Relaxed structures: MgZn3O4

In MgZn3O4, one Zn atom in 12 (site 2 of 2) was replaced by Ni, Ga or In. All runs used one cell of 32 atoms, in which the atoms and the lattice relaxed.

MgZn3O4 (P-4m2), relaxed in PBE (VASP):
{"group": "P-4m2", "cell": {"a": 3.278, "c": 9.178}, "sites": [["Mg", "1c", 0.5, 0.5, 0.5], ["O", "2g", 0, 0.5, 0.3782], ["O", "2g", 0, 0.5, 0.8743], ["Zn", "1b", 0.5, 0.5, 0], ["Zn", "2e", 0, 0, 0.2516]]}

Ni substituting for Zn (site 2 of 2) in MgZn3O4 (P-4m2), 1 in 12, spin-polarized, relaxed in PBE (VASP):
{"group": "I-4m2", "cell": {"a": 6.574, "c": 18.21}, "sites": [["Mg", "2c", 0, 0.5, 0.25], ["Mg", "2d", 0, 0.5, 0.75], ["Mg", "4e", 0, 0, 0.2507], ["Ni", "2a", 0, 0, 0], ["O", "8i", 0, 0.2491, 0.811], ["O", "8i", 0, 0.2492, 0.0607], ["O", "8i", 0, 0.2493, 0.5632], ["O", "8i", 0, 0.251, 0.3115], ["Zn", "2b", 0, 0, 0.5], ["Zn", "4f", 0, 0.5, 0.5012], ["Zn", "16j", 0.2486, 0.2495, 0.1253]]}

Ga substituting for Zn (site 2 of 2) in MgZn3O4 (P-4m2), 1 in 12, relaxed in PBE (VASP):
{"group": "I-4m2", "cell": {"a": 6.567, "c": 18.414}, "sites": [["Ga", "2a", 0, 0, 0], ["Mg", "2c", 0, 0.5, 0.25], ["Mg", "2d", 0, 0.5, 0.75], ["Mg", "4e", 0, 0, 0.2511], ["O", "8i", 0, 0.2387, 0.0597], ["O", "8i", 0, 0.2488, 0.8103], ["O", "8i", 0, 0.25, 0.5629], ["O", "8i", 0, 0.252, 0.3118], ["Zn", "2b", 0, 0, 0.5], ["Zn", "4f", 0, 0.5, 0.5015], ["Zn", "16j", 0.2477, 0.2511, 0.6263]]}

In substituting for Zn (site 2 of 2) in MgZn3O4 (P-4m2), 1 in 12, relaxed in PBE (VASP):
{"group": "I-4m2", "cell": {"a": 6.611, "c": 18.523}, "sites": [["In", "2a", 0, 0, 0], ["Mg", "2c", 0, 0.5, 0.25], ["Mg", "2d", 0, 0.5, 0.75], ["Mg", "4e", 0, 0, 0.2477], ["O", "8i", 0, 0.2475, 0.3087], ["O", "8i", 0, 0.2495, 0.5629], ["O", "8i", 0, 0.2518, 0.8111], ["O", "8i", 0, 0.2603, 0.0669], ["Zn", "2b", 0, 0, 0.5], ["Zn", "4f", 0, 0.5, 0.5013], ["Zn", "16j", 0.2435, 0.2467, 0.6283]]}
